Relaxed structures: YAlO3

The amount of N in YAlO3 was varied, by putting it in place of one O atom in cells of 20 and 10 atoms. In each cell the atoms and the lattice relaxed.

N substituting for O in YAlO3 (R-3c), 8.33% N, spin-polarized, relaxed in r2SCAN (VASP):
20
Lattice="-5.2788 -0.001 0.0217 -2.6402 -4.571 0.0217 2.604 -1.5433 8.4454" pbc="T T T"
Al -0.022 -0.009 0.009
Y -5.288 -3.043 1.086
O -3.042 -3.029 1.055
O -1.134 -1.094 1.064
O -3.784 -0.41 1.095
Al -2.63 -1.514 2.119
O -1.479 -2.622 3.131
O -4.862 -4.572 3.196
Y -2.613 -4.564 3.196
O -4.113 -1.943 3.221
Al -5.255 -3.049 4.229
N -1.183 -4.097 5.297
O -3.757 -3.475 5.312
O -0.436 -1.557 5.283
Y -2.666 -1.53 5.297
Al -2.695 -4.617 6.387
O -1.573 -5.72 7.421
O -4.224 -5.054 7.396
Y -0.064 -3.093 7.398
O -2.313 -3.104 7.464

N substituting for O in YAlO3 (R-3c), 8.33% N, spin-polarized, relaxed in PBE (Quantum ESPRESSO):
20
Lattice="-5.3202 0.0091 0.0189 -2.6523 -4.612 0.0189 2.6322 -1.561 8.5451" pbc="T T T"
Al -0.023 -0.009 0.011
O -3.088 -3.028 1.03
Y -5.334 -3.045 1.094
O -1.142 -1.099 1.075
O -3.819 -0.37 1.139
Al -2.646 -1.523 2.14
O -1.469 -2.682 3.12
Y -2.607 -4.619 3.238
O -4.859 -4.635 3.266
O -4.134 -1.955 3.261
Al -5.294 -3.072 4.275
O -0.456 -1.543 5.306
N -1.189 -4.122 5.357
O -3.789 -3.467 5.409
Y -2.693 -1.517 5.357
Al -2.698 -4.654 6.459
O -1.562 -5.812 7.468
O -4.245 -5.1 7.473
Y -0.049 -3.142 7.476
O -2.296 -3.159 7.594

N substituting for O in YAlO3 (R-3c), 16.7% N, spin-polarized, relaxed in r2SCAN (VASP):
10
Lattice="2.703 1.5606 4.1994 -2.6549 1.4928 4.1938 -0.0346 -3.0456 4.1938" pbc="T T T"
Y 0.018 -0.023 3.147
O -0.428 -1.454 5.161
N 1.51 0.514 5.246
O -1.175 1.14 5.326
Al -0.029 -0.01 6.279
O 1.167 -1.113 7.292
O -1.505 -0.491 7.341
O 0.435 1.49 7.395
Al -2.659 -1.529 8.402
Y 0.038 -0.042 9.44

N substituting for O in YAlO3 (R-3c), 16.7% N, spin-polarized, relaxed in PBE (Quantum ESPRESSO):
10
Lattice="2.7144 1.5672 4.2349 -2.681 1.52 4.2311 -0.0241 -3.0819 4.2311" pbc="T T T"
Y 0.024 -0.036 3.174
O -0.452 -1.477 5.21
N 1.521 0.506 5.292
O -1.171 1.175 5.37
Al -0.026 -0.011 6.332
O 1.177 -1.151 7.345
O -1.526 -0.475 7.405
O 0.446 1.495 7.47
Al -2.678 -1.542 8.479
Y 0.022 -0.022 9.523
